Relaxed structures: MnGaGe

In MnGaGe, the spins of the Mn atoms were started parallel, alternating in sign from one plane of Mn to the next, or absent. The atoms, the lattice and the sizes of the moments relaxed in each state.

MnGaGe (P4/nmm), spins ferromagnetic, relaxed in r2SCAN (VASP):
{"group": "P4/nmm", "origin": 2, "cell": {"a": 4.02, "c": 5.905}, "sites": [["Ga", "2c", 0.25, 0.25, 0.7023], ["Ge", "2c", 0.25, 0.25, 0.2811], ["Mn", "2a", 0.25, 0.75, 0]]}

MnGaGe (P4/nmm), spins ferromagnetic, relaxed in PBEsol (GPAW):
{"group": "P4/nmm", "origin": 2, "cell": {"a": 3.892, "c": 5.762}, "sites": [["Ga", "2c", 0.25, 0.25, 0.7067], ["Ge", "2c", 0.25, 0.25, 0.2745], ["Mn", "2a", 0.25, 0.75, 0]]}

MnGaGe (P4/nmm), spins alternating (001) planes, relaxed in r2SCAN (VASP):
{"group": "P4/nmm", "origin": 2, "cell": {"a": 3.985, "c": 5.921}, "sites": [["Ga", "2c", 0.25, 0.25, 0.7021], ["Ge", "2c", 0.25, 0.25, 0.2818], ["Mn", "2a", 0.25, 0.75, 0]]}

MnGaGe (P4/nmm), spins alternating (001) planes, relaxed in PBEsol (GPAW):
{"group": "P4/nmm", "origin": 2, "cell": {"a": 3.893, "c": 5.761}, "sites": [["Ga", "2c", 0.25, 0.25, 0.7071], ["Ge", "2c", 0.25, 0.25, 0.2747], ["Mn", "2a", 0.25, 0.75, 0]]}

MnGaGe (P4/nmm), spins alternating (100) planes, relaxed in r2SCAN (VASP):
{"group": "P4/nmm", "origin": 2, "cell": {"a": 4.053, "c": 5.916}, "sites": [["Ga", "2c", 0.25, 0.25, 0.2995], ["Ge", "2c", 0.25, 0.25, 0.7224], ["Mn", "2a", 0.25, 0.75, 0]]}

MnGaGe (P4/nmm), spins alternating (100) planes, relaxed in PBEsol (GPAW):
{"group": "P4/nmm", "origin": 2, "cell": {"a": 3.937, "c": 5.792}, "sites": [["Ga", "2c", 0.25, 0.25, 0.2935], ["Ge", "2c", 0.25, 0.25, 0.7264], ["Mn", "2a", 0.25, 0.75, 0]]}

MnGaGe (started in P4/nmm), spins alternating (110) planes, relaxed in r2SCAN (VASP):
{"group": "Cmme", "cell": {"a": 5.621, "b": 6.007, "c": 5.771}, "sites": [["Ga", "4g", 0, 0.25, 0.295], ["Ge", "4g", 0, 0.25, 0.7244], ["Mn", "4a", 0.25, 0, 0]]}

MnGaGe (started in P4/nmm), spins alternating (110) planes, relaxed in PBEsol (GPAW):
{"group": "Cmme", "cell": {"a": 5.466, "b": 5.689, "c": 5.637}, "sites": [["Ga", "4g", 0, 0.25, 0.2889], ["Ge", "4g", 0, 0.25, 0.7318], ["Mn", "4a", 0.25, 0, 0]]}

MnGaGe (P4/nmm), no spin, relaxed in r2SCAN (VASP):
{"group": "P4/nmm", "origin": 2, "cell": {"a": 3.982, "c": 5.493}, "sites": [["Ga", "2c", 0.25, 0.25, 0.7161], ["Ge", "2c", 0.25, 0.25, 0.2619], ["Mn", "2a", 0.25, 0.75, 0]]}

MnGaGe (P4/nmm), no spin, relaxed in PBEsol (GPAW):
{"group": "P4/nmm", "origin": 2, "cell": {"a": 3.966, "c": 5.516}, "sites": [["Ga", "2c", 0.25, 0.25, 0.7148], ["Ge", "2c", 0.25, 0.25, 0.2606], ["Mn", "2a", 0.25, 0.75, 0]]}
